Relaxed structures: Nb4B2SnAs

In Nb4B2SnAs, every As atom was replaced by P or Sb. Each began in the structure of Nb4B2SnAs, and the atoms and the lattice relaxed within its symmetry.

Nb4B2SnAs (P-6m2), relaxed in WC (GPAW):
{"group": "P-6m2", "cell": {"a": 3.319, "c": 12.883}, "sites": [["As", "1b", 0, 0, 0.5], ["B", "2h", "1/3", "2/3", 0.2648], ["Nb", "2g", 0, 0, 0.1731], ["Nb", "2i", "2/3", "1/3", 0.3604], ["Sn", "1e", "2/3", "1/3", 0]]}

Nb4B2SnP (P-6m2), relaxed in WC (GPAW):
{"group": "P-6m2", "cell": {"a": 3.295, "c": 12.753}, "sites": [["B", "2h", "1/3", "2/3", 0.2693], ["Nb", "2g", 0, 0, 0.1762], ["Nb", "2i", "2/3", "1/3", 0.368], ["P", "1b", 0, 0, 0.5], ["Sn", "1e", "2/3", "1/3", 0]]}

Nb4B2SnSb (P-6m2), relaxed in PBEsol (our DFT code):
{"group": "P-6m2", "cell": {"a": 3.335, "c": 13.357}, "sites": [["B", "2h", "1/3", "2/3", 0.2543], ["Nb", "2g", 0, 0, 0.166], ["Nb", "2i", "2/3", "1/3", 0.344], ["Sb", "1b", 0, 0, 0.5], ["Sn", "1e", "2/3", "1/3", 0]]}

Nb4B2SnSb (P-6m2), relaxed in WC (GPAW):
{"group": "P-6m2", "cell": {"a": 3.339, "c": 13.342}, "sites": [["B", "2h", "1/3", "2/3", 0.2543], ["Nb", "2g", 0, 0, 0.166], ["Nb", "2i", "2/3", "1/3", 0.344], ["Sb", "1b", 0, 0, 0.5], ["Sn", "1e", "2/3", "1/3", 0]]}

Nb4B2SnSb (P-6m2), held on the lattice of Nb4B2SnAs, relaxed in r2SCAN (our DFT code):
{"group": "P-6m2", "cell": {"a": 3.348, "c": 12.924}, "sites": [["B", "2h", "1/3", "2/3", 0.2536], ["Nb", "2g", 0, 0, 0.1645], ["Nb", "2i", "2/3", "1/3", 0.3442], ["Sb", "1b", 0, 0, 0.5], ["Sn", "1e", "2/3", "1/3", 0]]}

Nb4B2SnSb (P-6m2), held on the lattice of Nb4B2SnAs, relaxed in PBEsol (our DFT code):
{"group": "P-6m2", "cell": {"a": 3.314, "c": 12.887}, "sites": [["B", "2h", "1/3", "2/3", 0.2534], ["Nb", "2g", 0, 0, 0.1639], ["Nb", "2i", "2/3", "1/3", 0.3443], ["Sb", "1b", 0, 0, 0.5], ["Sn", "1e", "2/3", "1/3", 0]]}

Nb4B2SnSb (P-6m2), held on the lattice of Nb4B2SnAs, relaxed in WC (GPAW):
{"group": "P-6m2", "cell": {"a": 3.319, "c": 12.883}, "sites": [["B", "2h", "1/3", "2/3", 0.2535], ["Nb", "2g", 0, 0, 0.1641], ["Nb", "2i", "2/3", "1/3", 0.3443], ["Sb", "1b", 0, 0, 0.5], ["Sn", "1e", "2/3", "1/3", 0]]}
